Relaxed structures from a DFT study of Pd on Hf's site in HfO2 (P21/c)

They can include metastable forms and reference structures, such as a clean host or a free molecule. Learned potentials proposed many of the starting structures, and made any amorphous part.

A periodic cell (Hf23O48Pd, charge -2), relaxed in r2SCAN:
72
Lattice="5.9776 -5.1817 -5.2301 5.9776 5.1817 -5.2301 3.3847 0 10.4407" pbc="T T T"
O 8.434 0.804 -7.019
Hf 10.273 -0.19 -6.809
Hf 7.362 -2.788 -6.304
Hf 7.31 2.342 -6.33
O 9.05 -1.692 -6.047
O 10.851 1.24 -5.286
O 6.153 3.774 -5.18
O 6.226 -1.269 -5.123
O 11.381 -1.24 -5.098
O 8.048 -3.258 -4.363
O 8.039 1.751 -4.415
Hf 9.797 -2.33 -4.153
Hf 9.783 2.81 -4.157
Hf 4.696 -2.434 -4.101
Hf 6.88 0.203 -3.725
Hf 11.984 0.236 -3.696
O 8.648 -0.797 -3.441
O 5.308 1.259 -2.765
O 10.419 1.35 -2.709
O 5.099 -3.725 -2.586
O 5.85 -1.32 -2.523
O 10.916 -1.32 -2.488
O 5.646 3.697 -2.437
O 2.564 0.9 -1.843
O 7.611 0.859 -1.811
O 12.728 0.853 -1.796
O 7.611 -4.309 -1.613
Hf 4.244 -0.238 -1.554
Hf 14.447 -0.247 -1.553
Hf 9.326 -0.216 -1.527
Hf 6.427 -2.851 -1.12
Hf 6.426 2.365 -1.108
O 3.071 -1.766 -0.852
O 8.178 3.411 -0.854
O 8.167 -1.718 -0.816
O 4.868 1.259 -0.132
O 9.976 1.253 -0.122
O 10.474 -1.258 0.113
O 5.363 -1.245 0.091
Pd 1.189 0.168 0.785
O 7.175 1.731 0.82
O 12.276 1.733 0.802
O 7.148 -3.399 0.875
Hf 8.896 -2.385 1.072
Hf 8.904 2.805 1.054
Hf 5.997 0.21 1.52
Hf 11.124 0.215 1.518
O 2.716 -0.79 1.703
O 12.821 -0.862 1.757
O 7.74 -0.848 1.783
O 7.745 4.327 1.778
O 9.579 -3.869 2.468
O 9.534 1.338 2.474
O 4.454 1.361 2.485
O 10.031 -1.353 2.716
O 4.942 -1.338 2.704
O 10.061 3.838 2.697
O 6.743 0.846 3.421
Hf 3.256 -0.178 3.637
Hf 8.466 -0.242 3.694
Hf 5.574 -2.793 4.135
Hf 5.572 2.362 4.134
O 7.305 -1.749 4.394
O 7.268 3.453 4.394
O 9.09 -3.924 5.047
O 9.124 1.211 5.084
O 4.014 1.254 5.101
O 4.495 -1.259 5.324
O 6.324 1.709 6.013
Hf 8.042 2.81 6.336
Hf 5.157 0.204 6.725
O 6.881 -0.895 7.007

A periodic cell (Hf23O48Pd), relaxed in r2SCAN:
72
Lattice="5.9776 -5.1817 -5.2301 5.9776 5.1817 -5.2301 3.3847 0 10.4407" pbc="T T T"
O 8.477 0.878 -7.021
Hf 10.167 -0.241 -6.742
Hf 7.256 -2.852 -6.316
Hf 7.308 2.4 -6.316
O 8.986 -1.756 -5.994
O 10.838 1.255 -5.382
O 11.299 -1.28 -5.118
O 6.21 -1.205 -5.116
O 6.211 4.072 -5.069
O 7.952 -3.546 -4.39
O 8.035 1.74 -4.418
Hf 9.774 2.782 -4.168
Hf 9.703 -2.421 -4.128
Hf 6.863 0.232 -3.704
Hf 11.98 0.196 -3.728
O 8.569 -0.877 -3.423
O 5.338 -3.908 -2.782
O 10.399 1.32 -2.761
O 5.305 1.369 -2.724
O 5.778 -1.344 -2.508
O 10.887 -1.349 -2.514
O 5.852 3.853 -2.487
O 12.699 0.873 -1.856
O 7.655 -4.295 -1.798
O 2.501 0.868 -1.82
O 7.613 0.86 -1.806
Hf 4.207 -0.215 -1.539
Hf 9.335 -0.218 -1.54
Hf 14.453 -0.157 -1.539
Hf 6.425 -2.783 -1.11
Hf 6.458 2.358 -1.063
O 3.055 -1.728 -0.81
O 8.159 -1.73 -0.825
O 8.163 3.471 -0.805
O 4.873 1.24 -0.111
O 9.981 1.254 -0.131
O 5.373 -1.271 0.1
O 10.47 -1.254 0.106
O 7.187 -3.487 0.756
O 7.196 1.708 0.799
O 12.294 1.704 0.789
Hf 8.9 -2.379 1.066
Hf 8.903 2.818 1.092
Hf 6.009 0.211 1.513
Hf 11.116 0.212 1.52
O 2.689 -0.866 1.818
O 7.717 -0.888 1.801
O 12.823 -0.899 1.842
Pd 0.978 0.097 1.775
O 7.711 4.303 1.796
O 9.575 -3.867 2.416
O 4.445 1.319 2.493
O 9.561 1.333 2.483
O 4.926 -1.348 2.72
O 10.021 -1.348 2.721
O 10.03 3.848 2.732
O 6.765 0.897 3.385
Hf 3.416 -0.235 3.721
Hf 8.466 -0.211 3.692
Hf 5.581 -2.822 4.137
Hf 5.6 2.386 4.125
O 7.233 -1.657 4.424
O 7.312 3.495 4.416
O 8.949 -3.74 4.887
O 4.031 1.26 5.076
O 9.12 1.311 5.09
O 4.494 -1.259 5.347
O 6.346 1.73 6.004
Hf 8.066 -2.404 6.26
Hf 8.061 2.857 6.285
Hf 5.184 0.222 6.725
O 6.87 -0.884 7.024

A periodic cell (Hf23O48Pd, charge -4), relaxed in r2SCAN:
72
Lattice="5.9776 -5.1817 -5.2301 5.9776 5.1817 -5.2301 3.3847 0 10.4407" pbc="T T T"
O 8.412 0.815 -7.026
Hf 10.259 -0.203 -6.792
Hf 7.316 -2.841 -6.378
Hf 7.294 2.404 -6.308
O 9.029 -1.678 -6.102
O 10.82 1.208 -5.262
O 6.147 3.816 -5.269
O 6.265 -1.268 -5.134
O 11.351 -1.292 -5.097
O 8.177 -3.448 -4.7
O 8.032 1.725 -4.421
Hf 9.745 -2.378 -4.197
Hf 4.735 -2.468 -4.142
Hf 9.776 2.804 -4.131
Hf 6.869 0.193 -3.728
Hf 12.017 0.227 -3.738
O 8.617 -0.851 -3.447
Pd 7.483 -4.129 -2.997
O 5.316 1.285 -2.786
O 10.398 1.33 -2.703
O 4.989 -3.699 -2.554
O 5.822 -1.3 -2.522
O 10.909 -1.311 -2.501
O 5.654 3.712 -2.447
O 2.544 0.867 -1.92
O 7.601 0.815 -1.803
O 12.704 0.814 -1.798
Hf 4.23 -0.243 -1.584
Hf 9.342 -0.229 -1.54
Hf 14.494 -0.215 -1.523
Hf 6.404 -2.833 -1.054
Hf 6.426 2.361 -1.122
O 7.352 -4.636 -1.015
O 8.232 3.289 -0.857
O 8.169 -1.753 -0.809
O 3.062 -1.741 -0.835
O 4.896 1.23 -0.174
O 9.989 1.238 -0.117
O 10.475 -1.251 0.095
O 5.349 -1.249 0.081
O 7.167 1.748 0.827
O 12.286 1.74 0.782
O 7.069 -3.245 1.04
Hf 8.89 -2.372 1.072
Hf 8.911 2.799 1.058
Hf 6.008 0.203 1.515
Hf 11.135 0.23 1.517
O 12.831 -0.842 1.732
O 7.772 4.346 1.749
O 7.797 -0.772 1.752
O 2.746 -0.966 1.869
O 9.588 -3.874 2.404
O 4.533 1.35 2.452
O 9.537 1.361 2.482
O 5.062 -1.348 2.717
O 10.026 -1.344 2.681
O 10.089 3.857 2.655
O 6.783 0.867 3.417
Hf 3.226 -0.239 3.667
Hf 8.48 -0.227 3.687
Hf 5.599 -2.811 4.108
Hf 5.584 2.375 4.104
O 7.302 -1.713 4.371
O 7.242 3.493 4.372
O 9.025 -3.809 4.923
O 9.119 1.209 5.087
O 4.022 1.273 5.062
O 4.497 -1.264 5.305
O 6.351 1.73 5.982
Hf 8.095 2.866 6.281
Hf 5.186 0.206 6.667
O 6.897 -0.896 6.959

A periodic cell (Hf23O48Pd, charge -3, atomic moments summing to 1 μB), relaxed in r2SCAN:
72
Lattice="5.9776 -5.1817 -5.2301 5.9776 5.1817 -5.2301 3.3847 0 10.4407" pbc="T T T"
O 8.432 0.794 -7.016
Hf 10.275 -0.198 -6.812
Hf 7.354 -2.824 -6.255
Hf 7.306 2.355 -6.329
O 9.063 -1.697 -6.066
O 10.869 1.222 -5.29
O 6.091 3.714 -5.263
O 6.23 -1.256 -5.12
O 11.392 -1.244 -5.106
O 8.04 -3.183 -4.352
O 8.034 1.757 -4.418
Hf 9.783 -2.33 -4.159
Hf 4.704 -2.445 -4.112
Hf 9.798 2.803 -4.147
Hf 6.878 0.207 -3.728
Hf 11.989 0.231 -3.692
O 8.66 -0.764 -3.445
O 5.309 1.261 -2.766
O 10.412 1.35 -2.708
O 5.102 -3.725 -2.581
O 5.859 -1.322 -2.522
O 10.906 -1.318 -2.491
O 5.651 3.694 -2.448
O 2.577 0.903 -1.855
O 7.606 0.857 -1.801
O 12.71 0.854 -1.801
O 7.62 -4.321 -1.588
Hf 4.243 -0.243 -1.56
Hf 9.326 -0.211 -1.524
Hf 14.459 -0.227 -1.534
Hf 6.433 -2.857 -1.123
Hf 6.421 2.365 -1.106
O 3.085 -1.778 -0.856
O 8.174 -1.726 -0.823
O 8.17 3.405 -0.835
O 4.869 1.252 -0.132
O 9.97 1.252 -0.117
O 10.469 -1.255 0.117
O 5.373 -1.249 0.089
Pd 1.179 0.135 0.779
O 7.172 1.733 0.825
O 12.26 1.744 0.819
O 7.15 -3.395 0.884
Hf 8.906 -2.39 1.079
Hf 8.902 2.807 1.062
Hf 6.001 0.205 1.525
Hf 11.122 0.212 1.525
O 12.824 -0.854 1.75
O 2.786 -0.868 1.789
O 7.755 -0.84 1.773
O 7.747 4.329 1.785
O 9.586 -3.887 2.457
O 9.536 1.341 2.48
O 4.455 1.354 2.482
O 10.028 -1.368 2.723
O 5.029 -1.347 2.718
O 10.076 3.841 2.679
O 6.759 0.868 3.41
Hf 3.267 -0.201 3.639
Hf 8.47 -0.247 3.696
Hf 5.581 -2.794 4.14
Hf 5.569 2.364 4.126
O 7.273 -1.701 4.409
O 7.213 3.491 4.396
O 8.949 -3.818 4.976
O 9.119 1.19 5.088
O 4.022 1.262 5.106
O 4.483 -1.256 5.319
O 6.331 1.705 6.001
Hf 8.038 2.813 6.315
Hf 5.163 0.202 6.721
O 6.885 -0.89 7.008

A periodic cell (Hf23O48Pd, charge -1, atomic moments summing to 1 μB), relaxed in r2SCAN:
72
Lattice="5.9776 -5.1817 -5.2301 5.9776 5.1817 -5.2301 3.3847 0 10.4407" pbc="T T T"
O 8.466 0.885 -7.03
Hf 10.189 -0.232 -6.761
Hf 7.294 -2.843 -6.298
Hf 7.295 2.404 -6.31
O 9.008 -1.71 -6.032
O 10.845 1.256 -5.368
O 11.324 -1.262 -5.098
O 6.21 -1.207 -5.118
O 6.2 4.009 -5.09
O 8.014 -3.415 -4.443
O 8.034 1.744 -4.415
Hf 9.709 -2.396 -4.152
Hf 9.778 2.788 -4.168
Hf 6.866 0.225 -3.711
Hf 11.979 0.201 -3.717
O 8.592 -0.845 -3.424
O 5.315 -3.903 -2.759
O 10.403 1.331 -2.751
O 5.298 1.294 -2.747
O 5.797 -1.361 -2.514
O 10.896 -1.333 -2.491
O 5.699 3.733 -2.433
O 7.671 -4.287 -1.771
O 2.513 0.862 -1.827
O 7.609 0.861 -1.805
O 12.704 0.871 -1.838
Hf 4.218 -0.229 -1.55
Hf 9.332 -0.217 -1.536
Hf 14.461 -0.168 -1.524
Hf 6.432 -2.806 -1.117
Hf 6.43 2.349 -1.074
O 3.055 -1.733 -0.814
O 8.159 -1.725 -0.82
O 8.152 3.463 -0.814
O 4.871 1.239 -0.122
O 9.977 1.259 -0.13
O 5.373 -1.267 0.096
O 10.464 -1.252 0.113
O 7.18 -3.47 0.781
O 7.187 1.715 0.814
O 12.291 1.714 0.788
Hf 8.901 -2.38 1.073
Hf 8.892 2.82 1.085
Hf 6.004 0.213 1.516
Hf 11.11 0.222 1.524
O 2.709 -0.87 1.812
O 7.72 -0.88 1.799
O 12.804 -0.876 1.803
Pd 0.984 0.084 1.775
O 7.72 4.312 1.801
O 9.58 -3.869 2.418
O 4.45 1.33 2.487
O 9.543 1.344 2.482
O 4.95 -1.345 2.72
O 10.019 -1.341 2.721
O 10.037 3.851 2.721
O 6.759 0.89 3.395
Hf 3.398 -0.234 3.706
Hf 8.466 -0.213 3.693
Hf 5.586 -2.816 4.136
Hf 5.594 2.387 4.126
O 7.244 -1.665 4.42
O 7.296 3.492 4.416
O 8.97 -3.753 4.899
O 4.028 1.259 5.078
O 9.116 1.295 5.088
O 4.487 -1.258 5.337
O 6.338 1.724 6.008
Hf 8.081 -2.422 6.268
Hf 8.052 2.846 6.304
Hf 5.179 0.216 6.725
O 6.869 -0.899 7.019

A periodic cell (Hf23O48Pd, charge -1, atomic moments summing to 1 μB), relaxed in r2SCAN:
72
Lattice="5.9776 -5.1817 -5.2301 5.9776 5.1817 -5.2301 3.3847 0 10.4407" pbc="T T T"
O 8.473 0.857 -7.022
Hf 10.191 -0.235 -6.763
Hf 7.276 -2.857 -6.298
Hf 7.281 2.411 -6.317
O 9.012 -1.747 -6.027
O 10.839 1.256 -5.365
O 6.178 3.912 -5.204
O 11.321 -1.262 -5.119
O 6.219 -1.231 -5.115
O 7.983 -3.455 -4.394
O 8.021 1.752 -4.412
Hf 9.76 2.802 -4.166
Hf 9.709 -2.403 -4.145
Hf 6.862 0.222 -3.71
Hf 11.975 0.21 -3.716
O 8.587 -0.85 -3.43
O 5.337 -3.896 -2.757
O 10.391 1.334 -2.751
O 5.299 1.335 -2.736
O 5.794 -1.354 -2.509
O 10.885 -1.338 -2.509
O 5.796 3.802 -2.49
O 12.688 0.847 -1.826
O 2.503 0.851 -1.816
O 7.602 0.855 -1.803
O 7.695 -4.267 -1.607
Hf 4.217 -0.224 -1.546
Hf 9.333 -0.211 -1.535
Hf 14.461 -0.191 -1.545
Hf 6.439 -2.791 -1.084
Hf 6.439 2.363 -1.081
O 3.058 -1.744 -0.829
O 8.158 -1.704 -0.802
O 8.172 3.441 -0.829
O 4.869 1.247 -0.12
O 9.979 1.259 -0.127
O 5.361 -1.252 0.1
O 10.47 -1.248 0.112
O 7.148 -3.415 0.846
O 7.181 1.727 0.81
O 12.287 1.722 0.796
Hf 8.902 -2.373 1.083
Hf 8.903 2.815 1.071
Hf 6.004 0.217 1.518
Hf 11.123 0.217 1.527
O 7.732 -0.853 1.793
O 12.83 -0.88 1.805
O 2.692 -0.834 1.801
Pd 0.985 0.146 1.8
O 7.722 4.321 1.776
O 9.578 -3.867 2.43
O 4.441 1.33 2.493
O 9.549 1.34 2.486
O 4.942 -1.347 2.708
O 10.023 -1.35 2.725
O 10.049 3.846 2.675
O 6.75 0.88 3.403
Hf 3.393 -0.219 3.717
Hf 8.464 -0.218 3.693
Hf 5.581 -2.817 4.127
Hf 5.583 2.386 4.13
O 7.254 -1.686 4.406
O 7.26 3.494 4.401
O 8.967 -3.786 4.91
O 4.031 1.264 5.101
O 9.111 1.258 5.091
O 4.499 -1.251 5.32
O 6.346 1.728 6.009
Hf 8.078 -2.422 6.265
Hf 8.066 2.848 6.27
Hf 5.182 0.216 6.723
O 6.886 -0.882 7.006

A periodic cell (Hf23O48Pd, charge -4), relaxed in r2SCAN:
72
Lattice="5.9776 -5.1817 -5.2301 5.9776 5.1817 -5.2301 3.3847 0 10.4407" pbc="T T T"
O 8.386 0.796 -7.016
Hf 10.229 -0.187 -6.793
Hf 7.286 2.388 -6.325
Hf 7.282 -2.849 -6.217
O 9.004 -1.651 -6.019
O 10.867 1.215 -5.279
O 6.063 3.772 -5.26
O 6.204 -1.224 -5.099
O 11.354 -1.241 -5.075
O 8.031 1.729 -4.45
O 8.01 -3.254 -4.378
Hf 9.722 -2.325 -4.161
Hf 4.677 -2.426 -4.086
Hf 9.781 2.797 -4.14
Hf 6.842 0.232 -3.717
Hf 11.977 0.239 -3.669
O 8.597 -0.793 -3.403
O 5.305 1.289 -2.764
O 10.385 1.358 -2.709
O 5.081 -3.72 -2.572
O 5.83 -1.294 -2.496
O 10.869 -1.3 -2.48
O 5.606 3.72 -2.429
O 2.628 1.054 -1.972
O 7.61 0.918 -1.807
O 12.68 0.893 -1.786
O 7.626 -4.255 -1.59
Hf 4.186 -0.197 -1.545
Hf 9.297 -0.19 -1.508
Hf 14.486 -0.163 -1.475
Hf 6.398 -2.84 -1.117
Hf 6.401 2.4 -1.093
O 3.15 -1.882 -0.937
O 8.127 -1.674 -0.787
O 8.095 3.482 -0.73
O 4.87 1.288 -0.134
O 9.94 1.29 -0.113
O 5.329 -1.222 0.116
O 10.435 -1.221 0.127
Pd 1.743 -0.081 0.268
O 7.163 1.741 0.834
O 12.219 1.78 0.841
O 7.131 -3.382 0.895
Hf 8.88 -2.363 1.092
Hf 8.875 2.848 1.096
Hf 5.977 0.227 1.529
Hf 11.088 0.239 1.538
O 7.725 -0.822 1.793
O 12.781 -0.84 1.767
O 7.723 4.346 1.847
O 2.685 -1.084 1.994
O 9.559 -3.875 2.46
O 4.412 1.346 2.477
O 9.506 1.367 2.494
O 9.978 -1.351 2.728
O 5.05 -1.32 2.728
O 10.082 3.87 2.675
O 6.748 0.922 3.394
Hf 3.234 -0.193 3.67
Hf 8.445 -0.218 3.711
Hf 5.564 -2.76 4.15
Hf 5.562 2.398 4.126
O 7.213 -1.62 4.447
O 7.178 3.553 4.424
O 8.843 -3.705 4.963
O 9.089 1.225 5.097
O 4.013 1.312 5.118
O 4.442 -1.218 5.318
O 6.339 1.722 5.956
Hf 8.021 2.854 6.315
Hf 5.151 0.252 6.711
O 6.855 -0.851 7.016

A periodic cell (Hf23O48Pd, charge -4), relaxed in r2SCAN:
72
Lattice="5.9776 -5.1817 -5.2301 5.9776 5.1817 -5.2301 3.3847 0 10.4407" pbc="T T T"
O 8.377 0.811 -6.99
Hf 10.212 -0.227 -6.744
Hf 7.3 -2.881 -6.296
Hf 7.258 2.4 -6.282
O 8.981 -1.678 -6.043
O 6.111 3.825 -5.255
O 10.805 1.206 -5.227
O 6.232 -1.263 -5.124
O 11.337 -1.29 -5.087
O 8.273 -3.557 -4.646
O 7.989 1.734 -4.38
Hf 9.755 -2.374 -4.176
Hf 9.712 2.843 -4.086
Hf 6.835 0.182 -3.7
Hf 11.983 0.24 -3.714
Pd 6.788 -3.989 -3.375
O 8.579 -0.882 -3.421
O 5.289 1.282 -2.763
O 10.344 1.331 -2.682
O 4.919 -3.706 -2.475
O 5.791 -1.283 -2.477
O 10.884 -1.324 -2.492
O 5.616 3.702 -2.415
O 2.52 0.868 -1.899
O 7.576 0.799 -1.778
O 12.644 0.803 -1.792
Hf 4.201 -0.251 -1.549
Hf 9.317 -0.235 -1.52
Hf 14.447 -0.235 -1.538
Hf 6.406 2.344 -1.104
O 7.449 -4.578 -1.031
Hf 6.397 -2.846 -1.035
O 8.163 -1.787 -0.817
O 3.016 -1.736 -0.792
O 8.196 3.273 -0.837
O 4.89 1.223 -0.145
O 9.954 1.235 -0.094
O 5.316 -1.262 0.108
O 10.448 -1.249 0.119
O 12.255 1.724 0.801
O 7.13 1.742 0.861
O 7.054 -3.251 1.053
Hf 8.882 -2.39 1.1
Hf 8.878 2.783 1.075
Hf 5.965 0.191 1.546
Hf 11.109 0.219 1.547
O 12.8 -0.853 1.774
O 7.766 -0.779 1.762
O 7.731 4.334 1.76
O 2.69 -0.895 1.911
O 9.578 -3.896 2.404
O 4.416 1.339 2.5
O 9.504 1.344 2.504
O 5.035 -1.364 2.721
O 9.999 -1.375 2.718
O 10.058 3.833 2.662
O 6.732 0.863 3.426
Hf 3.168 -0.23 3.712
Hf 8.452 -0.235 3.698
Hf 5.562 -2.814 4.128
Hf 5.55 2.366 4.133
O 7.253 -1.697 4.401
O 7.202 3.489 4.399
O 8.914 -3.802 4.823
O 9.083 1.209 5.106
O 4.019 1.277 5.101
O 4.445 -1.256 5.306
O 6.339 1.719 6.001
Hf 8.096 -2.465 6.299
Hf 8.069 2.862 6.303
Hf 5.165 0.204 6.688
O 6.87 -0.907 7

A periodic cell (Hf47O96Pd, charge -2), relaxed in r2SCAN:
144
Lattice="-4.249 10.3634 -5.2171 -4.249 -10.3634 -5.2171 -6.8419 0 10.4537" pbc="T T T"
O -8.839 -1.488 -7.632
O -6.861 -4.343 -7.016
Hf -10.193 -0.194 -6.773
O -6.871 0.877 -6.814
Hf -8.046 -2.826 -6.308
Hf -8.053 2.334 -6.317
O -6.306 -1.771 -6.055
O -6.317 3.475 -6.014
O -4.522 -9.098 -5.371
O -4.485 -3.929 -5.337
O -9.61 1.238 -5.256
O -4.479 1.254 -5.326
O -4.486 6.396 -5.334
O -9.099 -1.262 -5.068
O -7.288 -3.468 -4.389
O -7.302 6.9 -4.402
O -7.327 1.775 -4.332
Hf -5.528 -7.607 -4.075
Hf -10.676 -2.362 -4.134
Hf -5.572 -2.373 -4.144
Hf -5.584 2.798 -4.134
Hf -5.575 7.994 -4.08
Hf -8.449 -4.977 -3.684
Hf -3.346 -4.962 -3.694
Hf -8.466 0.225 -3.681
Hf -3.363 0.209 -3.706
Hf -8.458 5.396 -3.69
Hf -3.349 5.381 -3.697
O -6.735 -6.071 -3.403
O -11.851 -0.866 -3.398
O -6.738 -0.86 -3.423
O -6.743 4.317 -3.405
O -10.024 -3.851 -2.719
O -4.922 -3.839 -2.728
O -10.033 1.336 -2.685
O -4.922 1.319 -2.724
O -4.923 6.435 -2.738
O -5.127 -8.902 -2.561
O -4.391 -6.476 -2.493
O -9.548 -1.339 -2.477
O -4.436 -1.338 -2.49
O -9.545 3.846 -2.48
O -4.432 3.817 -2.488
O -7.719 -4.326 -1.792
O -2.604 -4.296 -1.802
O -7.729 0.848 -1.768
O -12.789 0.91 -1.809
O -2.607 0.857 -1.809
O -7.721 6.046 -1.786
Hf -5.99 -5.412 -1.523
Hf -11.115 -0.223 -1.506
Hf -5.999 -0.219 -1.522
Hf -5.996 4.955 -1.524
Hf -8.896 -2.818 -1.082
Hf -3.787 -2.809 -1.078
Hf -8.898 2.367 -1.068
Hf -3.764 2.362 -1.076
Hf -8.871 7.571 -1.071
O -7.177 -6.909 -0.794
O -12.274 -1.758 -0.822
O -7.176 -1.734 -0.809
O -2.108 -1.707 -0.794
O -7.175 3.445 -0.802
O -2.053 3.438 -0.803
O -7.182 8.655 -0.781
O -10.455 -3.936 -0.107
O -5.362 -3.927 -0.115
O -10.469 1.257 -0.088
O -5.356 1.254 -0.115
O -5.356 6.428 -0.11
O -10.457 6.45 -0.104
O -9.978 -6.442 0.137
O -4.884 -6.428 0.128
O -9.967 -1.26 0.12
O -4.883 -1.255 0.121
O -9.95 3.943 0.127
O -4.863 3.921 0.12
O -8.153 -8.633 0.819
O -13.264 -3.466 0.827
O -8.154 -3.46 0.815
Pd -14.155 0.169 0.813
O -8.161 1.722 0.827
O -3.051 1.727 0.82
O -8.15 6.906 0.826
O -13.275 1.931 0.891
Hf -6.425 -7.561 1.099
Hf -11.545 -2.369 1.098
Hf -6.436 -2.375 1.091
Hf -11.526 2.84 1.116
Hf -6.434 2.802 1.089
Hf -9.326 -4.966 1.543
Hf -9.35 0.21 1.549
Hf -4.216 0.22 1.536
Hf -9.317 5.403 1.541
O -12.631 -0.796 1.73
O -7.602 -6.041 1.811
O -7.615 -0.868 1.806
O -2.533 -0.867 1.798
O -7.599 4.311 1.81
O -12.674 4.388 1.804
O -10.896 -3.853 2.507
O -5.775 -3.846 2.495
O -5.806 1.337 2.497
O -10.887 1.361 2.521
O -10.88 6.53 2.509
O -10.398 -6.52 2.749
O -10.405 -1.343 2.727
O -5.312 -1.342 2.731
O -5.293 3.838 2.736
O -10.398 9.032 2.73
O -10.396 3.859 2.754
O -8.579 -4.295 3.425
O -3.518 0.833 3.438
O -8.584 0.861 3.432
O -8.578 6.023 3.435
Hf -11.984 -5.418 3.723
Hf -6.853 -5.378 3.698
Hf -12.093 -0.179 3.665
Hf -6.865 -0.218 3.701
Hf -11.99 4.958 3.724
Hf -6.858 4.953 3.707
Hf -9.777 -2.79 4.143
Hf -4.634 2.359 4.14
Hf -9.766 7.537 4.146
Hf -9.722 -7.969 4.172
Hf -9.766 2.363 4.159
O -8.009 -6.873 4.414
O -8.042 -1.718 4.42
O -8.031 3.446 4.427
O -6.21 1.253 5.112
O -10.856 -1.258 5.349
O -5.73 -1.251 5.343
O -10.917 8.952 5.296
O -10.841 -6.43 5.351
O -10.828 3.904 5.359
O -9.021 -3.441 6.035
O -9.002 1.705 6.042
Hf -7.296 -2.373 6.309
Hf -7.289 2.795 6.325
Hf -5.07 0.221 6.756
O -8.475 -0.875 7.037
O -8.463 4.296 7.04
O -6.628 1.325 7.718
Hf -7.738 -0.246 8.925

A periodic cell (Hf47O96Pd), relaxed in r2SCAN:
144
Lattice="-4.249 10.3634 -5.2171 -4.249 -10.3634 -5.2171 -6.8419 0 10.4537" pbc="T T T"
Pd -7.515 0.103 -8.659
O -9.136 1.283 -7.983
O -8.619 -1.331 -7.697
O -6.851 -4.291 -7.029
O -6.821 0.892 -6.998
Hf -10.264 -0.214 -6.737
Hf -8.013 -2.821 -6.273
Hf -8.056 2.404 -6.306
O -6.312 -1.702 -6.003
O -6.329 3.466 -6.017
O -4.653 -8.934 -5.521
O -4.496 -3.911 -5.333
O -9.608 1.269 -5.35
O -4.492 1.262 -5.33
O -4.488 6.475 -5.33
O -9.125 -1.252 -5.098
O -7.283 -3.465 -4.399
O -7.292 1.713 -4.432
O -7.284 6.914 -4.405
Hf -5.553 -7.587 -4.169
Hf -10.691 -2.38 -4.123
Hf -5.569 -2.372 -4.119
Hf -5.584 2.819 -4.126
Hf -5.555 8.035 -4.143
Hf -8.462 -4.979 -3.681
Hf -3.363 -4.963 -3.689
Hf -8.468 0.217 -3.69
Hf -3.354 0.227 -3.683
Hf -8.472 5.414 -3.683
Hf -3.361 5.415 -3.686
O -6.757 -6.064 -3.401
O -11.862 -0.881 -3.401
O -6.755 -0.87 -3.404
O -6.764 4.314 -3.405
O -10.04 -3.85 -2.712
O -4.923 -3.847 -2.715
O -10.039 1.331 -2.723
O -4.945 1.345 -2.726
O -4.927 6.551 -2.711
O -4.456 -6.529 -2.49
O -9.55 -1.337 -2.485
O -4.444 -1.332 -2.486
O -9.562 3.845 -2.472
O -4.452 3.865 -2.488
O -7.729 -4.311 -1.793
O -2.614 -4.308 -1.794
O -12.84 0.861 -1.802
O -7.733 0.873 -1.799
O -2.647 0.878 -1.814
O -7.73 6.057 -1.797
Hf -6.019 -5.4 -1.526
Hf -11.127 -0.219 -1.512
Hf -6.014 -0.213 -1.515
Hf -6.017 4.972 -1.514
Hf -8.9 -2.807 -1.075
Hf -3.777 -2.8 -1.07
Hf -8.912 2.372 -1.068
Hf -3.8 2.386 -1.077
Hf -8.912 7.548 -1.068
O -7.193 -6.89 -0.782
O -12.285 -1.731 -0.792
O -7.184 -1.723 -0.792
O -2.055 -1.705 -0.8
O -7.2 3.468 -0.793
O -2.13 3.523 -0.791
O -7.187 8.641 -0.795
O -10.474 -3.928 -0.102
O -5.352 -3.922 -0.107
O -10.479 1.246 -0.098
O -5.369 1.259 -0.111
O -10.475 6.422 -0.098
O -5.347 6.436 -0.104
O -9.988 -6.437 0.129
O -4.873 -6.436 0.124
O -9.976 -1.264 0.13
O -4.872 -1.253 0.129
O -10.016 3.902 0.149
O -4.893 3.926 0.128
O -8.152 -8.653 0.803
O -8.159 -3.473 0.822
O -13.276 -3.443 0.827
O -8.161 1.714 0.815
O -3.055 1.719 0.804
O -8.161 6.892 0.817
O -13.354 1.633 0.858
Hf -6.446 -7.556 1.097
Hf -11.539 -2.404 1.081
Hf -6.442 -2.38 1.099
Hf -11.61 2.765 1.125
Hf -6.449 2.809 1.095
Hf -9.332 -4.98 1.546
Hf -9.332 0.213 1.532
Hf -4.221 0.22 1.529
Hf -9.352 5.391 1.539
O -7.631 -6.081 1.846
O -12.651 -0.868 1.844
O -7.618 -0.875 1.816
O -2.5 -0.877 1.833
O -12.749 4.296 1.844
O -7.631 4.308 1.821
O -10.892 -3.858 2.507
O -5.801 -3.855 2.511
O -10.897 1.32 2.52
O -5.783 1.331 2.496
O -10.911 6.514 2.512
O -10.437 -6.535 2.745
O -10.409 -1.349 2.745
O -5.307 -1.338 2.741
O -10.436 3.838 2.747
O -5.314 3.847 2.737
O -10.426 9.028 2.755
O -8.596 -4.337 3.445
O -8.594 0.867 3.429
O -3.464 0.883 3.416
O -8.605 6.061 3.433
Hf -11.988 -5.403 3.718
Hf -6.89 -5.434 3.736
Hf -11.919 -0.239 3.745
Hf -6.876 -0.221 3.706
Hf -11.987 4.976 3.718
Hf -6.882 4.97 3.7
Hf -9.763 2.38 4.15
Hf -4.654 2.376 4.139
Hf -9.813 -8.043 4.156
Hf -9.755 -2.827 4.156
Hf -9.764 7.579 4.153
O -8.047 -1.73 4.43
O -8.05 3.464 4.424
O -8.088 -6.936 4.483
O -6.216 1.256 5.092
O -10.859 -6.406 5.356
O -10.834 -1.258 5.359
O -5.743 -1.265 5.352
O -10.862 3.943 5.356
O -10.861 9.238 5.388
O -9.022 -3.468 6.047
O -9.027 1.73 6.038
Hf -7.313 -2.366 6.334
Hf -7.307 2.811 6.316
Hf -5.077 0.21 6.743
O -8.486 -0.863 7.039
O -8.488 4.319 7.036
O -6.636 1.313 7.667
Hf -7.736 -0.162 8.944
